Relaxed structures: MgTe

A uniaxial stress strained MgTe along [111]. Positive strain is tensile. The atoms and the rest of the lattice relaxed, so that the only stress is the imposed one.

MgTe (F-43m), relaxed in r2SCAN (VASP):
{"group": "F-43m", "cell": {"a": 6.46}, "sites": [["Mg", "4a", 0, 0, 0], ["Te", "4d", 0.25, 0.25, 0.75]]}

MgTe (F-43m), -1.5% uniaxial strain along [111], relaxed in r2SCAN (VASP):
{"group": "R3m", "cell": {"a": 4.588, "c": 11.022}, "sites": [["Mg", "3a", 0, 0, 0.9988], ["Te", "3a", 0, 0, 0.2512]]}

MgTe (F-43m), -1.5% uniaxial strain along [111], relaxed in PBEsol (GPAW):
{"group": "R3m", "cell": {"a": 4.572, "c": 10.979}, "sites": [["Mg", "3a", 0, 0, 0.0013], ["Te", "3a", 0, 0, 0.7487]]}

MgTe (F-43m), -1.5% uniaxial strain along [111], relaxed in LDA (VASP):
{"group": "R3m", "cell": {"a": 4.534, "c": 10.888}, "sites": [["Mg", "3a", 0, 0, 0.9987], ["Te", "3a", 0, 0, 0.2513]]}

MgTe (F-43m), -1.5% uniaxial strain along [111], relaxed in HSE06 (VASP):
{"group": "R3m", "cell": {"a": 4.587, "c": 11.018}, "sites": [["Mg", "3a", 0, 0, 0.9988], ["Te", "3a", 0, 0, 0.2512]]}

MgTe (F-43m), -3% uniaxial strain along [111], relaxed in r2SCAN (VASP):
{"group": "R3m", "cell": {"a": 4.608, "c": 10.854}, "sites": [["Mg", "3a", 0, 0, 0.9974], ["Te", "3a", 0, 0, 0.2526]]}

MgTe (F-43m), -3% uniaxial strain along [111], relaxed in PBEsol (GPAW):
{"group": "R3m", "cell": {"a": 4.593, "c": 10.812}, "sites": [["Mg", "3a", 0, 0, 0.9972], ["Te", "3a", 0, 0, 0.2528]]}

MgTe (F-43m), -3% uniaxial strain along [111], relaxed in LDA (VASP):
{"group": "R3m", "cell": {"a": 4.555, "c": 10.723}, "sites": [["Mg", "3a", 0, 0, 0.9972], ["Te", "3a", 0, 0, 0.2528]]}

MgTe (F-43m), -3% uniaxial strain along [111], relaxed in HSE06 (VASP):
{"group": "R3m", "cell": {"a": 4.606, "c": 10.85}, "sites": [["Mg", "3a", 0, 0, 0.9974], ["Te", "3a", 0, 0, 0.2526]]}

MgTe (F-43m), -4.5% uniaxial strain along [111], relaxed in r2SCAN (VASP):
{"group": "R3m", "cell": {"a": 4.628, "c": 10.686}, "sites": [["Mg", "3a", 0, 0, 0.9959], ["Te", "3a", 0, 0, 0.2541]]}

MgTe (F-43m), -4.5% uniaxial strain along [111], relaxed in PBEsol (GPAW):
{"group": "R3m", "cell": {"a": 4.615, "c": 10.645}, "sites": [["Mg", "3a", 0, 0, 0.9956], ["Te", "3a", 0, 0, 0.2544]]}

MgTe (F-43m), -4.5% uniaxial strain along [111], relaxed in LDA (VASP):
{"group": "R3m", "cell": {"a": 4.577, "c": 10.557}, "sites": [["Mg", "3a", 0, 0, 0.9956], ["Te", "3a", 0, 0, 0.2544]]}

MgTe (F-43m), -4.5% uniaxial strain along [111], relaxed in HSE06 (VASP):
{"group": "R3m", "cell": {"a": 4.627, "c": 10.683}, "sites": [["Mg", "3a", 0, 0, 0.0041], ["Te", "3a", 0, 0, 0.7459]]}

MgTe (F-43m), -4.5% uniaxial strain along [111], other dimensions held, relaxed in r2SCAN (VASP):
{"group": "R3m", "cell": {"a": 4.568, "c": 10.686}, "sites": [["Mg", "3a", 0, 0, 0.9967], ["Te", "3a", 0, 0, 0.2533]]}

MgTe (F-43m), -4.5% uniaxial strain along [111], other dimensions held, relaxed in PBEsol (GPAW):
{"group": "R3m", "cell": {"a": 4.551, "c": 10.645}, "sites": [["Mg", "3a", 0, 0, 0.9965], ["Te", "3a", 0, 0, 0.2535]]}

MgTe (F-43m), -4.5% uniaxial strain along [111], other dimensions held, relaxed in LDA (VASP):
{"group": "R3m", "cell": {"a": 4.513, "c": 10.557}, "sites": [["Mg", "3a", 0, 0, 0.9965], ["Te", "3a", 0, 0, 0.2535]]}

MgTe (F-43m), -4.5% uniaxial strain along [111], other dimensions held, relaxed in HSE06 (VASP):
{"group": "R3m", "cell": {"a": 4.567, "c": 10.683}, "sites": [["Mg", "3a", 0, 0, 0.0033], ["Te", "3a", 0, 0, 0.7467]]}
